Relaxed structures: LiAu3

In LiAu3, every Au atom was replaced by Al or Pd. Each began in the structure of LiAu3, and the atoms and the lattice relaxed within its symmetry.

LiAu3 (Pm-3m), relaxed in PBEsol (Quantum ESPRESSO):
{"group": "Pm-3m", "cell": {"a": 3.983}, "sites": [["Au", "3c", 0, 0.5, 0.5], ["Li", "1a", 0, 0, 0]]}

LiAu3 (Pm-3m), relaxed in PBE (ABINIT):
{"group": "Pm-3m", "cell": {"a": 4.061}, "sites": [["Au", "3c", 0, 0.5, 0.5], ["Li", "1a", 0, 0, 0]]}

LiAl3 (Pm-3m), relaxed in PBEsol (Quantum ESPRESSO):
{"group": "Pm-3m", "cell": {"a": 3.998}, "sites": [["Al", "3c", 0, 0.5, 0.5], ["Li", "1a", 0, 0, 0]]}

LiPd3 (Pm-3m), relaxed in PBEsol (Quantum ESPRESSO):
{"group": "Pm-3m", "cell": {"a": 3.82}, "sites": [["Li", "1a", 0, 0, 0], ["Pd", "3c", 0, 0.5, 0.5]]}

LiPd3 (Pm-3m), relaxed in PBE (ABINIT):
{"group": "Pm-3m", "cell": {"a": 3.886}, "sites": [["Li", "1a", 0, 0, 0], ["Pd", "3c", 0, 0.5, 0.5]]}

LiPd3 (Pm-3m), held on the lattice of LiAu3, relaxed in PBEsol (Quantum ESPRESSO):
{"group": "Pm-3m", "cell": {"a": 3.983}, "sites": [["Li", "1a", 0, 0, 0], ["Pd", "3c", 0, 0.5, 0.5]]}

LiPd3 (Pm-3m), held on the lattice of LiAu3, relaxed in PBE (ABINIT):
{"group": "Pm-3m", "cell": {"a": 4.061}, "sites": [["Li", "1a", 0, 0, 0], ["Pd", "3c", 0, 0.5, 0.5]]}
